Relaxed structures: PtAl

The crystal structure of PtAl was changed from P213 to P4/nmm or C2/m. The composition was held, and the atoms and the lattice relaxed within each structure's symmetry.

PtAl (P213), relaxed in MS-PBEl (VASP):
{"group": "P2_13", "cell": {"a": 4.874}, "sites": [["Al", "4a", 0.0944, 0.5944, 0.9056], ["Pt", "4a", 0.0971, 0.0971, 0.0971]]}

PtAl (P4/nmm), relaxed in r2SCAN (our DFT code):
{"group": "P4/nmm", "origin": 2, "cell": {"a": 4.023, "c": 3.656}, "sites": [["Al", "2a", 0.25, 0.75, 0], ["Pt", "2c", 0.25, 0.25, 0.5807]]}

PtAl (P4/nmm), relaxed in PBEsol (our DFT code):
{"group": "P4/nmm", "origin": 2, "cell": {"a": 4.013, "c": 3.632}, "sites": [["Al", "2a", 0.25, 0.75, 0], ["Pt", "2c", 0.25, 0.25, 0.5744]]}

PtAl (C2/m), relaxed in r2SCAN (our DFT code):
{"group": "C2/m", "cell": {"a": 8.998, "b": 3.185, "c": 4.245, "beta": 106.13}, "sites": [["Al", "4i", 0.1193, 0.5, 0.8166], ["Pt", "4i", 0.1171, 0, 0.3057]]}

PtAl (C2/m), relaxed in PBEsol (our DFT code):
{"group": "C2/m", "cell": {"a": 8.986, "b": 3.179, "c": 4.234, "beta": 106.37}, "sites": [["Al", "4i", 0.1199, 0.5, 0.8173], ["Pt", "4i", 0.117, 0, 0.3067]]}

PtAl (C2/m), relaxed in MS-PBEl (VASP):
{"group": "C2/m", "cell": {"a": 9.015, "b": 3.177, "c": 4.235, "beta": 106.45}, "sites": [["Al", "4i", 0.1196, 0.5, 0.8169], ["Pt", "4i", 0.1171, 0, 0.3076]]}

PtAl (C2/m), relaxed in r2SCAN+rVV10 (our DFT code):
{"group": "C2/m", "cell": {"a": 8.99, "b": 3.164, "c": 4.242, "beta": 106.16}, "sites": [["Al", "4i", 0.1197, 0.5, 0.8167], ["Pt", "4i", 0.1169, 0, 0.306]]}
